Relaxed structures: MgO

Biaxial strain was applied to MgO in the (11-20) plane. Positive strain is tensile. The atoms and the rest of the lattice relaxed, so that the only stress is the imposed one.

MgO (P63mc), +1% biaxial strain in the (11-20) plane, relaxed in PBEsol (VASP):
{"group": "Cmc2_1", "cell": {"a": 3.268, "b": 5.775, "c": 5.066}, "sites": [["Mg", "4a", 0, 0.3345, 0.5069], ["O", "4a", 0, 0.3351, 0.1128]]}

MgO (P63mc), +2% biaxial strain in the (11-20) plane, relaxed in PBEsol (VASP):
{"group": "Cmc2_1", "cell": {"a": 3.238, "b": 5.832, "c": 5.116}, "sites": [["Mg", "4a", 0, 0.3355, 0.5056], ["O", "4a", 0, 0.3366, 0.1141]]}
